Relaxed structures from a DFT study of interstitial Zn in ZrO2 (Pca21)

They can include metastable forms and reference structures, such as a clean host or a free molecule. Learned potentials proposed many of the starting structures, and made any amorphous part.

A periodic cell (O64ZnZr32, charge -1, net moment 1 μB), relaxed in HSE06:
97
Lattice="10.5722 0 0 5.2861 -10.1442 0 5.2861 0 -10.1948" pbc="T T T"
Zr 16.182 -8.987 -10.188
Zr 18.673 -6.252 -10.176
Zr 16.039 -3.896 -10.188
Zr 10.693 -3.839 -10.175
Zr 10.791 -8.996 -10.118
Zr 13.329 -6.081 -10.14
Zr 8.057 -1.174 -10.149
O 14.73 -10.039 -8.918
O 19.927 -9.972 -8.917
O 17.269 -5.28 -8.912
O 11.918 -5.241 -8.859
O 9.328 -4.889 -8.904
O 14.619 -4.832 -8.891
O 12.054 -0.176 -8.938
O 6.592 -0.424 -8.802
O 16.576 -7.969 -8.375
O 8.617 -7.256 -8.355
O 11.293 -2.868 -8.379
O 8.637 -2.245 -8.379
O 13.91 -2.205 -8.35
O 11.212 -7.987 -8.306
O 5.965 -2.963 -8.333
O 13.891 -7.148 -8.183
Zr 12.983 -8.975 -7.66
Zr 18.368 -8.97 -7.641
Zr 15.662 -6.273 -7.639
Zr 10.383 -6.248 -7.625
Zr 7.731 -3.907 -7.631
Zr 13.042 -3.908 -7.616
Zr 5.095 -1.235 -7.616
Zr 10.409 -1.228 -7.628
O 9.134 -10.002 -6.368
O 14.396 -10.004 -6.395
O 9.131 -4.907 -6.357
O 11.788 -0.211 -6.418
O 6.49 -5.281 -6.336
O 11.774 -5.261 -6.336
O 14.429 -4.886 -6.322
O 6.473 -0.174 -6.326
O 9.853 -7.288 -5.852
O 7.231 -7.989 -5.848
O 12.492 -7.951 -5.77
O 15.147 -7.286 -5.832
O 7.208 -2.891 -5.818
O 12.485 -2.894 -5.826
O 4.572 -2.243 -5.787
O 9.853 -2.222 -5.815
Zr 15.982 -9.004 -5.199
Zr 10.74 -8.946 -5.078
Zr 8.092 -6.278 -5.107
Zr 13.418 -6.283 -5.061
Zr 5.449 -3.939 -5.051
Zr 10.735 -3.911 -5.064
Zr 8.073 -1.2 -5.101
Zr 13.394 -1.237 -5.117
O 11.963 -0.243 -3.893
O 9.348 -10.011 -3.845
O 14.641 -9.988 -3.848
O 6.775 -5.269 -3.775
O 12.034 -5.267 -3.799
O 14.709 -4.952 -3.766
O 9.382 -4.931 -3.813
O 6.715 -0.192 -3.811
O 5.973 -7.974 -3.498
O 8.718 -7.341 -3.397
O 6.009 -2.859 -3.277
O 11.288 -2.902 -3.262
O 3.356 -2.23 -3.282
O 8.647 -2.207 -3.279
O 11.304 -7.967 -3.245
O 13.968 -7.299 -3.233
Zr 7.685 -8.96 -2.763
Zr 13.083 -8.988 -2.567
Zr 5.113 -1.196 -2.557
Zr 10.407 -1.201 -2.557
Zr 10.401 -6.286 -2.522
Zr 7.768 -3.873 -2.525
Zr 13.073 -3.922 -2.525
Zr 5.231 -6.385 -2.434
O 14.439 -9.992 -1.293
O 9.141 -9.857 -1.298
O 6.999 -7.601 -1.289
O 11.796 -5.279 -1.259
O 6.443 -5.109 -1.252
O 9.187 -4.865 -1.292
O 1.226 -0.158 -1.324
O 6.527 -0.208 -1.284
O 3.848 -4.911 -1.239
O 4.546 -2.157 -0.75
O 12.531 -7.963 -0.734
O 4.559 -7.292 -0.653
O 9.851 -7.285 -0.683
O 1.92 -2.881 -0.724
O 7.214 -2.844 -0.717
O 9.88 -2.198 -0.72
Zn 8.171 -8.607 -0.031
Zr 8.126 -1.195 0

A periodic cell (O64ZnZr32, charge -2), relaxed in HSE06:
97
Lattice="10.5722 0 0 5.2861 -10.1442 0 5.2861 0 -10.1948" pbc="T T T"
Zr 16.08 -8.896 -10.165
Zn 13.444 -8.681 -10.174
Zr 18.684 -6.247 -10.192
Zr 10.719 -3.852 -10.192
Zr 13.382 -1.16 -10.193
Zr 10.809 -9.018 -10.129
Zr 13.44 -6.188 -10.132
Zr 8.048 -1.177 -10.132
O 14.706 -10.097 -8.9
O 19.906 -9.965 -8.917
O 17.283 -5.278 -8.92
O 11.966 -5.249 -8.908
O 9.354 -4.892 -8.913
O 14.643 -4.839 -8.904
O 12.028 -0.156 -8.93
O 6.57 -0.443 -8.788
O 8.617 -7.25 -8.353
O 11.299 -2.884 -8.382
O 8.644 -2.267 -8.357
O 13.905 -2.203 -8.353
O 11.234 -7.984 -8.315
O 16.528 -7.95 -8.337
O 5.962 -2.968 -8.327
O 13.851 -7.034 -8.028
Zr 18.358 -8.965 -7.652
Zr 13.012 -8.945 -7.651
Zr 10.406 -6.246 -7.647
Zr 15.678 -6.232 -7.6
Zr 7.74 -3.908 -7.635
Zr 13.055 -3.924 -7.639
Zr 5.088 -1.227 -7.621
Zr 10.421 -1.234 -7.632
O 9.135 -9.984 -6.37
O 14.417 -9.978 -6.387
O 11.788 -5.248 -6.36
O 9.148 -4.899 -6.369
O 11.795 -0.201 -6.416
O 6.508 -5.262 -6.324
O 14.457 -4.835 -6.306
O 6.488 -0.155 -6.326
O 9.876 -7.272 -5.859
O 7.243 -7.974 -5.848
O 12.511 -7.946 -5.752
O 15.184 -7.251 -5.782
O 7.221 -2.876 -5.811
O 12.497 -2.876 -5.846
O 4.589 -2.215 -5.779
O 9.862 -2.202 -5.805
Zr 16.001 -8.993 -5.185
Zr 10.752 -8.936 -5.078
Zr 8.114 -6.269 -5.106
Zr 13.44 -6.27 -5.074
Zr 10.75 -3.893 -5.082
Zr 8.077 -1.179 -5.098
Zr 13.403 -1.223 -5.116
Zr 5.464 -3.909 -5.036
O 11.977 -0.223 -3.9
O 9.363 -9.993 -3.836
O 14.649 -9.971 -3.845
O 6.789 -5.255 -3.779
O 12.062 -5.232 -3.83
O 9.385 -4.893 -3.827
O 14.729 -4.94 -3.763
O 6.723 -0.178 -3.806
O 5.987 -7.966 -3.475
O 8.723 -7.326 -3.4
O 11.318 -7.944 -3.267
O 11.293 -2.886 -3.277
O 6.006 -2.844 -3.261
O 3.361 -2.211 -3.296
O 8.638 -2.192 -3.279
O 13.97 -7.278 -3.224
Zr 7.704 -8.954 -2.749
Zr 10.4 -1.195 -2.56
Zr 13.069 -8.962 -2.544
Zr 10.444 -6.243 -2.548
Zr 7.779 -3.87 -2.52
Zr 13.096 -3.902 -2.529
Zr 5.121 -1.173 -2.527
Zr 5.243 -6.372 -2.429
O 1.206 -0.188 -1.351
O 14.424 -9.99 -1.296
O 9.121 -9.827 -1.287
O 11.849 -5.226 -1.295
O 6.485 -5.126 -1.257
O 9.193 -4.811 -1.284
O 6.495 -0.169 -1.274
O 7.032 -7.627 -1.246
O 3.882 -4.896 -1.245
O 10.029 -7.075 -0.757
O 12.544 -7.942 -0.725
O 4.576 -7.281 -0.657
O 1.914 -2.874 -0.738
O 7.207 -2.826 -0.72
O 4.547 -2.16 -0.75
O 9.871 -2.18 -0.712
Zr 10.766 -3.881 -0.012

A periodic cell (O64ZnZr32, charge +1, net moment 1 μB), relaxed in DD-RSH-CAM:
97
Lattice="10.5722 0 0 5.2861 -10.1442 0 5.2861 0 -10.1948" pbc="T T T"
Zr 13.367 -6.293 -10.169
Zr 18.662 -6.289 -10.186
Zr 8.078 -1.189 -10.183
O 9.369 -4.873 -8.95
O 14.655 -9.998 -8.927
O 19.986 -9.934 -8.92
O 17.318 -5.257 -8.917
O 12.058 -5.153 -8.919
O 14.679 -4.907 -8.918
O 11.97 -0.206 -8.939
O 6.728 -0.107 -8.914
O 11.364 -7.7 -8.612
O 16.529 -7.923 -8.445
O 13.941 -7.298 -8.415
O 6.021 -2.868 -8.422
O 11.294 -2.858 -8.401
O 8.631 -2.215 -8.401
O 13.96 -2.191 -8.425
O 8.677 -7.331 -8.332
Zr 10.467 -6.006 -7.668
Zr 13.062 -8.961 -7.587
Zr 18.07 -8.974 -7.64
Zr 15.672 -6.241 -7.633
Zr 7.745 -3.883 -7.638
Zr 13.091 -3.833 -7.626
Zr 5.158 -1.244 -7.612
Zr 10.371 -1.217 -7.647
Zn 10.096 -8.614 -7.519
O 9.057 -10.001 -6.389
O 14.4 -9.99 -6.361
O 6.481 -5.253 -6.38
O 11.789 -5.181 -6.358
O 9.145 -4.896 -6.391
O 14.412 -4.917 -6.371
O 11.694 -0.145 -6.379
O 6.556 -0.351 -6.264
O 17.728 -7.924 -5.866
O 9.902 -7.292 -5.93
O 15.129 -7.295 -5.873
O 12.488 -2.826 -5.866
O 4.557 -2.26 -5.883
O 9.845 -2.234 -5.857
O 12.533 -7.95 -5.836
O 7.221 -2.923 -5.845
Zr 15.981 -8.952 -5.058
Zr 8.123 -6.293 -5.127
Zr 13.402 -6.27 -5.075
Zr 5.476 -3.906 -5.084
Zr 10.752 -3.86 -5.055
Zr 8.107 -1.229 -5.081
Zr 13.391 -1.21 -5.071
Zr 10.836 -9.007 -5.01
O 9.422 -10.033 -3.818
O 14.691 -10.025 -3.803
O 6.775 -5.268 -3.828
O 12.058 -5.232 -3.814
O 9.406 -4.939 -3.832
O 14.702 -4.941 -3.82
O 6.79 -0.161 -3.765
O 12.054 -0.167 -3.843
O 8.708 -7.342 -3.396
O 6.028 -7.952 -3.301
O 11.359 -7.911 -3.285
O 13.984 -7.324 -3.338
O 6.037 -2.872 -3.315
O 11.331 -2.863 -3.309
O 3.398 -2.252 -3.321
O 8.69 -2.269 -3.301
Zr 7.804 -8.968 -2.589
Zr 7.784 -3.917 -2.552
Zr 13.083 -8.947 -2.508
Zr 5.145 -6.278 -2.545
Zr 10.416 -6.272 -2.542
Zr 13.082 -3.899 -2.528
Zr 5.148 -1.222 -2.533
Zr 10.417 -1.231 -2.544
O 9.12 -9.997 -1.281
O 14.432 -10.006 -1.264
O 11.764 -5.256 -1.27
O 6.469 -5.234 -1.265
O 3.831 -4.943 -1.274
O 9.113 -4.938 -1.272
O 1.217 -0.196 -1.302
O 6.48 -0.166 -1.267
O 7.207 -7.925 -0.842
O 4.524 -7.326 -0.807
O 9.818 -7.315 -0.794
O 1.917 -2.866 -0.759
O 7.198 -2.837 -0.779
O 4.546 -2.22 -0.763
O 9.844 -2.239 -0.761
O 12.479 -7.943 -0.731
Zr 5.494 -8.965 -0.125
Zr 10.683 -8.987 -0.037
Zr 5.47 -3.852 -0.02
Zr 10.742 -3.907 -0.008
Zr 8.1 -1.204 -0.003

A periodic cell (O64ZnZr32), relaxed in DD-RSH-CAM:
97
Lattice="10.5722 0 0 5.2861 -10.1442 0 5.2861 0 -10.1948" pbc="T T T"
Zr 18.661 -6.284 -10.19
Zr 16.011 -3.904 -10.177
Zr 13.302 -6.352 -10.102
O 19.958 -9.903 -8.955
O 6.72 -0.116 -8.954
O 14.66 -10.012 -8.947
O 17.329 -5.258 -8.911
O 12.07 -5.099 -8.9
O 9.375 -4.871 -8.949
O 14.685 -4.921 -8.897
O 11.985 -0.194 -8.933
O 11.408 -7.573 -8.814
O 16.565 -7.925 -8.43
O 13.94 -7.314 -8.368
O 6.019 -2.855 -8.403
O 11.297 -2.835 -8.395
O 8.631 -2.214 -8.402
O 13.966 -2.177 -8.429
O 8.741 -7.338 -8.31
Zr 10.46 -6.002 -7.661
Zr 10.369 -1.199 -7.651
Zr 18.135 -8.985 -7.629
Zn 10.251 -8.62 -7.622
Zr 15.678 -6.258 -7.623
Zr 7.732 -3.864 -7.633
Zr 13.115 -3.814 -7.62
Zr 5.158 -1.171 -7.598
Zr 12.985 -8.98 -7.549
O 9.025 -10.05 -6.374
O 14.406 -9.984 -6.37
O 6.489 -5.268 -6.376
O 11.799 -5.196 -6.354
O 9.16 -4.869 -6.395
O 14.419 -4.914 -6.362
O 11.697 -0.147 -6.391
O 6.605 -0.444 -6.227
O 17.746 -7.939 -5.86
O 15.141 -7.283 -5.854
O 9.89 -7.233 -5.874
O 12.487 -2.844 -5.86
O 4.56 -2.271 -5.875
O 12.55 -7.965 -5.782
O 7.248 -2.965 -5.81
O 9.861 -2.23 -5.846
Zr 10.823 -9.013 -5.099
Zr 15.977 -8.959 -5.077
Zr 8.137 -6.293 -5.128
Zr 13.4 -6.258 -5.068
Zr 5.484 -3.903 -5.084
Zr 10.749 -3.877 -5.054
Zr 8.125 -1.241 -5.065
Zr 13.384 -1.231 -5.065
O 12.037 -0.179 -3.863
O 9.414 -10.029 -3.84
O 14.683 -10.028 -3.816
O 6.768 -5.276 -3.808
O 12.053 -5.229 -3.807
O 9.401 -4.935 -3.815
O 14.696 -4.934 -3.817
O 6.774 -0.159 -3.764
O 8.686 -7.329 -3.376
O 6.012 -7.964 -3.317
O 11.328 -7.913 -3.283
O 13.968 -7.312 -3.337
O 6.032 -2.872 -3.307
O 11.327 -2.864 -3.31
O 8.685 -2.279 -3.275
O 3.393 -2.249 -3.304
Zr 7.81 -8.985 -2.627
Zr 5.14 -6.282 -2.557
Zr 5.154 -1.204 -2.551
Zr 10.405 -1.235 -2.553
Zr 13.053 -8.934 -2.529
Zr 10.391 -6.292 -2.518
Zr 7.78 -3.936 -2.524
Zr 13.068 -3.899 -2.519
O 9.121 -9.997 -1.299
O 14.426 -10.007 -1.294
O 11.741 -5.252 -1.257
O 3.808 -4.948 -1.271
O 1.223 -0.207 -1.331
O 6.479 -0.162 -1.261
O 6.431 -5.237 -1.245
O 9.075 -4.959 -1.243
O 7.209 -7.935 -0.914
O 4.497 -7.339 -0.849
O 9.804 -7.321 -0.752
O 1.916 -2.871 -0.751
O 7.198 -2.833 -0.768
O 4.549 -2.215 -0.768
O 9.847 -2.239 -0.759
O 12.472 -7.932 -0.734
Zr 5.5 -8.955 -0.186
Zr 10.688 -8.985 -0.021
Zr 5.471 -3.834 -0.009
Zr 2.797 -1.188 0
Zr 8.107 -1.187 -0.005

A periodic cell (O64ZnZr32, charge -1, net moment 1 μB), relaxed in DD-RSH-CAM:
97
Lattice="10.5722 0 0 5.2861 -10.1442 0 5.2861 0 -10.1948" pbc="T T T"
Zr 16.196 -8.981 -10.174
Zr 18.671 -6.256 -10.161
Zr 16.035 -3.892 -10.173
Zr 10.685 -3.832 -10.162
Zr 13.412 -1.201 -10.182
Zr 10.791 -8.987 -10.102
Zr 13.317 -6.07 -10.132
Zr 8.053 -1.177 -10.142
O 14.748 -10.047 -8.921
O 19.952 -9.985 -8.911
O 17.286 -5.266 -8.906
O 9.345 -4.901 -8.899
O 14.633 -4.851 -8.883
O 12.08 -0.152 -8.933
O 11.926 -5.226 -8.84
O 6.615 -0.418 -8.781
O 16.598 -7.946 -8.394
O 8.636 -7.273 -8.381
O 5.973 -2.951 -8.353
O 11.309 -2.838 -8.408
O 8.65 -2.261 -8.408
O 13.923 -2.225 -8.374
O 11.225 -7.969 -8.315
O 13.912 -7.182 -8.218
Zr 12.977 -8.973 -7.643
Zr 18.377 -8.96 -7.629
Zr 15.659 -6.285 -7.632
Zr 10.384 -6.248 -7.61
Zr 7.728 -3.9 -7.626
Zr 13.043 -3.9 -7.602
Zr 5.101 -1.236 -7.608
Zr 10.402 -1.232 -7.618
O 9.105 -10.026 -6.362
O 14.379 -10.021 -6.385
O 9.101 -4.927 -6.355
O 11.755 -0.188 -6.418
O 6.465 -5.263 -6.33
O 11.743 -5.235 -6.323
O 14.4 -4.908 -6.313
O 6.444 -0.152 -6.311
O 7.213 -7.968 -5.873
O 9.834 -7.309 -5.871
O 12.477 -7.925 -5.791
O 15.135 -7.305 -5.848
O 7.191 -2.866 -5.847
O 12.471 -2.868 -5.849
O 4.552 -2.268 -5.806
O 9.836 -2.244 -5.84
Zr 15.978 -8.999 -5.18
Zr 10.74 -8.933 -5.063
Zr 8.086 -6.285 -5.097
Zr 8.066 -1.203 -5.092
Zr 13.394 -1.242 -5.101
Zr 13.416 -6.29 -5.042
Zr 5.444 -3.936 -5.039
Zr 10.732 -3.902 -5.048
O 11.985 -0.227 -3.886
O 9.373 -10.026 -3.839
O 14.665 -10.007 -3.84
O 6.806 -5.247 -3.77
O 12.063 -5.248 -3.785
O 9.413 -4.958 -3.813
O 14.737 -4.972 -3.759
O 6.74 -0.174 -3.8
O 5.996 -7.95 -3.509
O 8.731 -7.363 -3.414
O 11.321 -7.946 -3.262
O 13.985 -7.322 -3.255
O 11.301 -2.88 -3.279
O 6.024 -2.837 -3.3
O 3.373 -2.252 -3.303
O 8.665 -2.232 -3.307
Zr 7.692 -8.957 -2.753
Zr 13.091 -8.987 -2.555
Zr 10.402 -6.291 -2.508
Zr 7.769 -3.866 -2.513
Zr 13.079 -3.917 -2.51
Zr 5.116 -1.201 -2.545
Zr 10.41 -1.203 -2.538
Zr 5.236 -6.394 -2.421
O 14.413 -10.014 -1.287
O 9.105 -9.884 -1.296
O 7.005 -7.596 -1.292
O 9.172 -4.879 -1.292
O 6.503 -0.194 -1.278
O 1.204 -0.144 -1.306
O 11.773 -5.268 -1.25
O 6.424 -5.099 -1.243
O 3.826 -4.926 -1.229
O 12.523 -7.945 -0.755
O 4.53 -2.18 -0.771
O 4.553 -7.309 -0.676
O 9.828 -7.326 -0.694
O 1.906 -2.865 -0.742
O 7.199 -2.824 -0.743
O 9.866 -2.22 -0.74
Zn 8.189 -8.588 -0.029

A periodic cell (O64ZnZr32, charge -2), relaxed in DD-RSH-CAM:
97
Lattice="10.5722 0 0 5.2861 -10.1442 0 5.2861 0 -10.1948" pbc="T T T"
Zr 16.086 -8.889 -10.153
Zn 13.447 -8.689 -10.17
Zr 18.683 -6.254 -10.178
Zr 10.718 -3.852 -10.18
Zr 13.38 -1.168 -10.18
Zr 10.801 -9.011 -10.115
Zr 13.444 -6.192 -10.115
Zr 8.046 -1.189 -10.12
O 14.72 -10.111 -8.9
O 19.926 -9.98 -8.912
O 17.307 -5.261 -8.913
O 11.985 -5.232 -8.899
O 9.377 -4.91 -8.908
O 14.664 -4.861 -8.896
O 12.046 -0.138 -8.926
O 6.592 -0.432 -8.769
O 16.543 -7.93 -8.358
O 8.632 -7.27 -8.38
O 5.973 -2.954 -8.351
O 11.311 -2.858 -8.405
O 8.658 -2.288 -8.384
O 13.917 -2.223 -8.378
O 11.243 -7.969 -8.324
O 13.864 -7.051 -8.039
Zr 18.362 -8.96 -7.642
Zr 13.008 -8.939 -7.63
Zr 10.408 -6.248 -7.632
Zr 15.676 -6.242 -7.588
Zr 7.737 -3.9 -7.624
Zr 13.058 -3.919 -7.632
Zr 5.09 -1.23 -7.614
Zr 10.418 -1.237 -7.62
O 9.106 -10.005 -6.364
O 14.397 -9.995 -6.377
O 11.758 -5.222 -6.354
O 9.121 -4.918 -6.366
O 11.764 -0.177 -6.413
O 6.484 -5.242 -6.317
O 14.431 -4.853 -6.295
O 6.459 -0.132 -6.313
O 7.225 -7.952 -5.875
O 9.859 -7.291 -5.878
O 12.482 -2.855 -5.872
O 12.494 -7.921 -5.774
O 15.175 -7.269 -5.792
O 7.204 -2.849 -5.838
O 4.572 -2.236 -5.797
O 9.845 -2.223 -5.829
Zr 15.996 -8.99 -5.167
Zr 10.751 -8.923 -5.061
Zr 8.107 -6.272 -5.098
Zr 13.441 -6.278 -5.057
Zr 10.748 -3.882 -5.066
Zr 8.072 -1.179 -5.086
Zr 13.4 -1.232 -5.104
Zr 5.458 -3.904 -5.024
O 12.004 -0.203 -3.896
O 9.387 -10.009 -3.829
O 14.676 -9.991 -3.835
O 6.818 -5.232 -3.777
O 12.088 -5.216 -3.821
O 14.754 -4.959 -3.754
O 9.414 -4.913 -3.825
O 6.748 -0.158 -3.794
O 6.011 -7.942 -3.486
O 8.739 -7.348 -3.425
O 11.334 -7.922 -3.284
O 11.307 -2.862 -3.297
O 6.022 -2.824 -3.283
O 3.377 -2.235 -3.317
O 8.652 -2.215 -3.305
O 13.985 -7.299 -3.247
Zr 7.713 -8.947 -2.739
Zr 13.076 -8.958 -2.53
Zr 10.449 -6.244 -2.535
Zr 7.784 -3.866 -2.504
Zr 13.098 -3.899 -2.515
Zr 5.126 -1.179 -2.514
Zr 10.402 -1.2 -2.54
Zr 5.246 -6.377 -2.419
O 14.396 -10.01 -1.288
O 9.095 -9.85 -1.283
O 7.046 -7.616 -1.25
O 11.829 -5.211 -1.288
O 6.464 -5.116 -1.255
O 9.175 -4.824 -1.276
O 1.182 -0.168 -1.337
O 6.47 -0.152 -1.267
O 3.86 -4.909 -1.234
O 10.011 -7.098 -0.774
O 1.898 -2.857 -0.758
O 4.53 -2.186 -0.77
O 12.534 -7.924 -0.746
O 4.572 -7.3 -0.682
O 7.19 -2.807 -0.745
O 9.859 -2.199 -0.732
Zr 10.756 -3.879 -0.001

A periodic cell (O64ZnZr32, charge +2), relaxed in HSE06:
97
Lattice="10.5722 0 0 5.2861 -10.1442 0 5.2861 0 -10.1948" pbc="T T T"
Zr 10.704 -8.93 -10.164
Zr 8.098 -1.334 -10.161
Zr 13.45 -1.224 -10.183
Zr 16.383 -8.929 -10.148
Zn 13.761 -8.738 -10.002
O 12.334 -10.03 -9.019
O 14.932 -10.024 -9.012
O 20.128 -10.046 -8.881
O 12.013 -5.199 -8.908
O 17.304 -5.199 -8.913
O 9.376 -4.868 -8.916
O 14.66 -4.899 -8.925
O 12.25 -0.081 -8.898
O 13.9 -7.322 -8.485
O 6.097 -2.751 -8.51
O 16.67 -7.884 -8.375
O 8.676 -7.276 -8.441
O 11.335 -2.81 -8.439
O 8.683 -2.213 -8.394
O 13.977 -2.248 -8.389
O 11.281 -7.887 -8.331
Zr 15.695 -6.254 -7.659
Zr 18.427 -8.897 -7.55
Zr 10.386 -6.241 -7.631
Zr 7.771 -3.884 -7.635
Zr 13.038 -3.866 -7.614
Zr 5.115 -1.261 -7.565
Zr 10.446 -1.193 -7.633
Zr 13.002 -8.827 -7.385
O 14.387 -10.004 -6.381
O 6.459 -5.255 -6.372
O 11.756 -5.246 -6.354
O 9.098 -4.901 -6.351
O 14.413 -4.906 -6.372
O 11.751 -0.154 -6.377
O 6.442 -0.132 -6.382
O 9.103 -10.012 -6.32
O 15.016 -7.353 -5.97
O 9.771 -7.324 -5.884
O 12.449 -2.867 -5.859
O 7.14 -2.84 -5.896
O 9.817 -2.228 -5.865
O 7.161 -7.934 -5.806
O 4.515 -2.248 -5.849
O 12.395 -7.9 -5.708
Zr 15.978 -8.962 -5.128
Zr 8.076 -6.254 -5.068
Zr 13.373 -6.207 -5.063
Zr 5.436 -3.905 -5.079
Zr 10.694 -3.89 -5.078
Zr 8.073 -1.214 -5.101
Zr 13.335 -1.222 -5.081
Zr 10.653 -8.968 -5.045
O 11.957 -0.199 -3.85
O 9.311 -9.983 -3.801
O 14.623 -9.969 -3.833
O 11.98 -5.266 -3.808
O 6.708 -5.234 -3.818
O 9.354 -4.926 -3.809
O 14.637 -4.911 -3.825
O 6.686 -0.192 -3.842
O 5.976 -7.934 -3.345
O 8.65 -7.301 -3.299
O 13.948 -7.28 -3.322
O 5.998 -2.856 -3.304
O 11.286 -2.866 -3.312
O 3.358 -2.226 -3.314
O 8.644 -2.21 -3.333
O 11.261 -7.983 -3.236
Zr 7.697 -8.988 -2.646
Zr 13.076 -8.984 -2.604
Zr 7.754 -3.856 -2.568
Zr 13.034 -3.9 -2.576
Zr 10.406 -1.175 -2.55
Zr 5.12 -6.271 -2.537
Zr 10.402 -6.3 -2.531
Zr 5.102 -1.187 -2.541
O 9.005 -10.022 -1.299
O 14.405 -9.958 -1.257
O 11.772 -5.271 -1.264
O 6.493 -5.203 -1.278
O 3.854 -4.873 -1.284
O 9.157 -4.884 -1.287
O 6.531 -0.199 -1.279
O 1.135 -0.116 -1.289
O 12.606 -7.886 -0.813
O 7.158 -7.803 -0.834
O 7.234 -2.871 -0.752
O 12.485 -2.896 -0.805
O 4.57 -2.209 -0.77
O 9.867 -2.221 -0.784
O 9.846 -7.351 -0.666
O 4.599 -7.232 -0.74
Zr 13.416 -6.193 -0.002
Zr 8.055 -6.06 -0.026
Zr 5.457 -3.856 -0.008
Zr 10.751 -3.889 -0.021

A periodic cell (O64ZnZr32, charge +2), relaxed in DD-RSH-CAM:
97
Lattice="10.5722 0 0 5.2861 -10.1442 0 5.2861 0 -10.1948" pbc="T T T"
Zr 10.708 -8.932 -10.154
Zr 18.705 -6.197 -10.18
Zr 10.745 -3.851 -10.184
Zr 8.095 -1.347 -10.153
Zr 13.45 -1.228 -10.174
Zr 16.409 -8.914 -10.126
Zn 13.772 -8.763 -10.012
O 12.372 -10.01 -9.037
O 14.972 -10.039 -9.029
O 20.162 -10.067 -8.879
O 12.037 -5.175 -8.899
O 17.33 -5.175 -8.905
O 9.401 -4.887 -8.904
O 14.683 -4.924 -8.919
O 12.29 -0.049 -8.9
O 13.911 -7.351 -8.505
O 8.697 -7.296 -8.454
O 11.353 -2.781 -8.457
O 6.114 -2.726 -8.529
O 11.295 -7.865 -8.354
O 16.694 -7.851 -8.382
O 13.995 -2.272 -8.411
O 8.703 -2.236 -8.414
Zr 10.387 -6.25 -7.612
Zr 15.696 -6.256 -7.638
Zr 7.775 -3.876 -7.618
Zr 13.04 -3.857 -7.596
Zr 5.115 -1.273 -7.553
Zr 10.444 -1.196 -7.622
Zr 18.434 -8.883 -7.526
Zr 12.998 -8.818 -7.379
O 14.364 -10.013 -6.379
O 6.433 -5.231 -6.362
O 14.386 -4.923 -6.362
O 6.42 -0.107 -6.392
O 11.726 -0.13 -6.379
O 9.084 -10.03 -6.312
O 11.727 -5.221 -6.344
O 9.072 -4.918 -6.34
O 14.996 -7.373 -5.988
O 9.746 -7.349 -5.903
O 7.116 -2.813 -5.917
O 12.425 -2.838 -5.882
O 4.49 -2.273 -5.866
O 9.795 -2.247 -5.886
O 7.141 -7.907 -5.818
O 12.371 -7.872 -5.732
Zr 15.97 -8.953 -5.117
Zr 5.43 -3.896 -5.061
Zr 10.685 -3.881 -5.062
Zr 8.068 -1.217 -5.092
Zr 13.329 -1.228 -5.066
Zr 10.651 -8.963 -5.034
Zr 8.072 -6.258 -5.048
Zr 13.364 -6.214 -5.048
O 11.971 -0.182 -3.851
O 9.329 -9.997 -3.793
O 14.636 -9.983 -3.827
O 6.727 -5.215 -3.805
O 12.003 -5.245 -3.799
O 9.377 -4.945 -3.798
O 14.654 -4.929 -3.818
O 6.703 -0.174 -3.844
O 5.992 -7.915 -3.357
O 8.657 -2.235 -3.359
O 11.278 -7.96 -3.261
O 8.663 -7.321 -3.316
O 13.963 -7.302 -3.341
O 6.012 -2.835 -3.319
O 11.301 -2.843 -3.332
O 3.372 -2.25 -3.335
Zr 7.698 -8.988 -2.639
Zr 13.079 -8.983 -2.597
Zr 7.759 -3.852 -2.551
Zr 13.038 -3.896 -2.561
Zr 5.122 -6.277 -2.522
Zr 10.405 -6.309 -2.513
Zr 5.101 -1.19 -2.526
Zr 10.403 -1.179 -2.541
O 8.96 -10.054 -1.305
O 14.382 -9.976 -1.253
O 11.752 -5.257 -1.253
O 6.479 -5.196 -1.262
O 3.837 -4.891 -1.275
O 9.134 -4.906 -1.275
O 6.508 -0.179 -1.28
O 1.098 -0.092 -1.299
O 12.599 -7.866 -0.83
O 7.173 -7.808 -0.833
O 4.59 -7.254 -0.756
O 12.466 -2.876 -0.823
O 7.216 -2.847 -0.773
O 4.549 -2.235 -0.786
O 9.849 -2.243 -0.806
O 9.846 -7.387 -0.685
Zr 8.049 -6.072 -0.007
Zr 10.748 -3.885 -0.007
